Relaxed structures: Sn4As3S

One point defect at a time was put into Sn4As3S: As vacancy (site 2 of 2); S-on-Sn antisite (next to 5 As and 1 S); B interstitial. The perfect cell has 32 atoms. Its lattice was held, and the atoms relaxed.

A neutral As vacancy (site 2 of 2) in Sn4As3S (Cmmm), 32-atom cell, relaxed in r2SCAN:
{"group": "C2/m", "cell": {"a": 14.108, "b": 16.292, "c": 8.097, "beta": 125.03}, "sites": [["As", "2a", 0, 0, 0], ["As", "2b", 0, 0.5, 0], ["As", "2c", 0, 0, 0.5], ["As", "4g", 0, 0.259, 0], ["As", "4h", 0, 0.2525, 0.5], ["As", "8j", 0.2483, 0.3749, 0.9971], ["S", "8j", 0.236, 0.1321, 0.4879], ["Sn", "4i", 0.2488, 0, 0.7596], ["Sn", "4i", 0.2495, 0.5, 0.7537], ["Sn", "8j", 0.0019, 0.1255, 0.2543], ["Sn", "8j", 0.0074, 0.3756, 0.7572], ["Sn", "8j", 0.2499, 0.2494, 0.7492]]}

A neutral As vacancy (site 2 of 2) in Sn4As3S (Cmmm), 32-atom cell, relaxed in PBEsol:
{"group": "C2/m", "cell": {"a": 13.999, "b": 16.196, "c": 8.033, "beta": 125.02}, "sites": [["As", "2a", 0, 0, 0], ["As", "2b", 0, 0.5, 0], ["As", "2c", 0, 0, 0.5], ["As", "4g", 0, 0.2593, 0], ["As", "4h", 0, 0.2513, 0.5], ["As", "8j", 0.2477, 0.3752, 0.996], ["S", "8j", 0.2395, 0.1295, 0.491], ["Sn", "4i", 0.245, 0.5, 0.743], ["Sn", "4i", 0.2489, 0, 0.754], ["Sn", "8j", 0.0015, 0.3778, 0.7462], ["Sn", "8j", 0.0015, 0.1257, 0.7514], ["Sn", "8j", 0.2497, 0.2509, 0.2478]]}

A neutral S-on-Sn antisite (next to 5 As and 1 S) in Sn4As3S (Cmmm), 32-atom cell, relaxed in r2SCAN:
{"group": "Imm2", "cell": {"a": 8.097, "b": 16.292, "c": 11.553}, "sites": [["As", "2a", 0, 0, 0.7697], ["As", "2b", 0, 0.5, 0.7909], ["As", "4d", 0, 0.2513, 0.7684], ["As", "8e", 0.2435, 0.1311, 0.5166], ["As", "8e", 0.2485, 0.1235, 0.0216], ["S", "2a", 0, 0, 0.2764], ["S", "2b", 0, 0.5, 0.2798], ["S", "2b", 0, 0.5, 0.98], ["S", "4d", 0, 0.2435, 0.2753], ["Sn", "2a", 0, 0, 0.0075], ["Sn", "2a", 0, 0, 0.5101], ["Sn", "2b", 0, 0.5, 0.5004], ["Sn", "4d", 0, 0.2472, 0.5107], ["Sn", "4d", 0, 0.2516, 0.0035], ["Sn", "8e", 0.2453, 0.1244, 0.761], ["Sn", "8e", 0.2484, 0.3734, 0.7654]]}

A neutral S-on-Sn antisite (next to 5 As and 1 S) in Sn4As3S (Cmmm), 32-atom cell, relaxed in PBEsol:
{"group": "Imm2", "cell": {"a": 8.033, "b": 16.196, "c": 11.465}, "sites": [["As", "2a", 0, 0, 0.7683], ["As", "2b", 0, 0.5, 0.786], ["As", "4d", 0, 0.2507, 0.767], ["As", "8e", 0.2489, 0.126, 0.5156], ["As", "8e", 0.25, 0.3749, 0.5193], ["S", "2a", 0, 0, 0.2708], ["S", "2b", 0, 0.5, 0.2805], ["S", "2b", 0, 0.5, 0.9824], ["S", "4d", 0, 0.2478, 0.2713], ["Sn", "2a", 0, 0, 0.0117], ["Sn", "2a", 0, 0, 0.5132], ["Sn", "2b", 0, 0.5, 0.5051], ["Sn", "4d", 0, 0.2454, 0.5132], ["Sn", "4d", 0, 0.251, 0.0072], ["Sn", "8e", 0.2481, 0.1245, 0.7632], ["Sn", "8e", 0.2495, 0.3735, 0.7654]]}

A neutral B interstitial in Sn4As3S (Cmmm), 32-atom cell, relaxed in r2SCAN:
33
Lattice="0 8.0972 0 -8.1462 -4.0486 -5.7763 -8.1462 4.0486 5.7763" pbc="T T T"
Sn -8.082 -0.134 -5.449
Sn -10.185 1.968 -2.816
As -4.167 0.08 -2.727
Sn -6.267 2.051 -2.733
S -12.13 4.014 -2.669
S -8.239 4.014 -2.669
Sn -10.185 6.035 -2.689
Sn -6.066 6.087 -2.719
As -12.289 -0.045 -2.597
As -8.081 -0.045 -2.597
S -3.652 4.093 -2.351
Sn -12.277 4.037 0.02
Sn -8.092 4.037 0.02
Sn -4.041 8.009 0.01
Sn -0.036 8.009 0.01
As -10.185 1.99 0.051
As -2.039 5.887 0.054
As -14.262 1.938 0.211
As -6.107 1.938 0.211
As -14.313 6.026 0.201
As -10.185 6.027 0.246
As -6.056 6.026 0.201
Sn -12.204 8.03 0.154
Sn -8.166 8.03 0.154
As -2.039 1.913 0.267
Sn -4.141 3.914 0.327
Sn -10.185 2.693 2.565
As -8.056 4.129 3.049
Sn -5.956 6.1 3.043
Sn -10.185 6.026 3.103
Sn -6.157 10.136 3.057
S -8.572 8.142 3.425
B -10.185 9.032 3.889

A neutral B interstitial in Sn4As3S (Cmmm), 32-atom cell, relaxed in PBEsol:
33
Lattice="0 8.0329 0 -8.0982 -4.0165 -5.7323 -8.0982 4.0165 5.7323" pbc="T T T"
Sn -8.142 3.928 -5.697
Sn -8.022 -0.127 -5.377
Sn -10.125 1.936 -2.823
As -4.185 0.086 -2.727
Sn -6.213 2.089 -2.69
S -12.051 4 -2.693
S -8.198 4 -2.693
Sn -10.125 6.023 -2.65
Sn -6.033 5.982 -2.681
As -12.226 -0.032 -2.565
As -8.024 -0.032 -2.565
S -3.649 4.066 -2.393
As -10.125 1.964 0.017
Sn -12.207 3.995 0.037
Sn -8.042 3.995 0.037
As -2.027 5.828 0.016
Sn -4.01 7.944 0.036
As -14.173 1.905 0.202
As -6.076 1.905 0.202
As -14.218 5.986 0.199
As -10.125 5.951 0.238
As -6.031 5.986 0.199
Sn -12.12 7.962 0.226
Sn -8.129 7.962 0.226
As -2.027 1.924 0.252
Sn -4.13 3.889 0.355
Sn -10.125 2.694 2.536
As -7.966 4.102 3.005
Sn -5.938 6.106 3.042
Sn -10.125 5.948 3.095
Sn -6.118 9.999 3.052
S -8.502 8.082 3.339
B -10.125 8.934 3.823
